Crystal record: K2TeCl4 (I4/mmm)

K2TeCl4 was derived from K2TeI4 (I4/mmm) by replacing I by Cl.

How was it computed?
We optimised the atoms and lattice with plane-wave r2SCAN in our DFT code, keeping the symmetry. We then ran the hybrid HSE06 (our DFT code) on the result. For comparison we relaxed it with PBEsol (our DFT code) and the machine-learned potential PET-MAD-S 1.6.

Computing times, on virtual CPUs of a shared AMD EPYC server
Method | k-points | One run
r2SCAN (our DFT code) | 4×4×4 | 41 s on 1 CPU
PBEsol (our DFT code) | 4×4×4 | 20 s on 1 CPU
rSCAN (GPAW) | 4×4×4 | not given
RS-DDH (VASP) | 2×2×2 | not given
HSE06 (our DFT code) | 3×3×3 | 41 s on 1 CPU
PET-MAD-S 1.6 | n/a | under 1 s on 1 CPU
One run is the wall time to compute the 7-atom cell from scratch, at fixed geometry with those k-points, plus any analysis of its bands, orbitals and charges, which differs between methods. One run of RS-DDH (VASP) leaves out the run for its permittivity. Semilocal runs correct the energies, forces and stresses of HSE06 (our DFT code) for a coarse k-mesh, and a single run's time leaves them out.

Spin-orbit coupling is left out of the properties listed below, though the crystal holds Te. The HSE06 k-mesh is coarse, which can put its gap about 0.05 eV off.

What does the calculation predict?
Property | r2SCAN | HSE06 | PBEsol | PET-MAD-S 1.6
Band gap (eV) | 2.28 | 2.99 | 1.90 | n/a
Formation energy (eV/atom) | −1.530 | n/a | −1.373 | −1.551
Volume per atom (Å³) | 31.25 | n/a | 30.61 | 31.20
Mean static permittivity | 6.7 | n/a | 7.3 | n/a
Bulk modulus (GPa) | n/a | n/a | 12 | 14
Harmonic-mean electron mass (m_e) | 0.801 | 0.754 | 0.742 | n/a

In r2SCAN the gap is indirect; the valence edge is mainly Te p and Cl p; the conduction edge is mainly Te p and Cl p. The hybrid RS-DDH in the program VASP disagrees on the band gap, giving 4.38 eV. Local-orbital LDA in the program CP2K disagrees on the volume per atom, giving 27.89 Å³.

What is known of its stability?
At 0 K, r2SCAN finds no imaginary vibration at the zone centre.

Where are the atoms?
data_K2TeCl4
_symmetry_space_group_name_H-M 'I4/mmm'
_symmetry_Int_Tables_number 139
_cell_length_a 7.335
_cell_length_b 7.335
_cell_length_c 8.133
_cell_angle_alpha 90
_cell_angle_beta 90
_cell_angle_gamma 90
loop_
_atom_site_label
_atom_site_fract_x
_atom_site_fract_y
_atom_site_fract_z
K1 0 0.5 0.25
Te1 0 0 0
Cl1 0.2515 0.2515 0

Te has 4 Cl at 2.61 Å.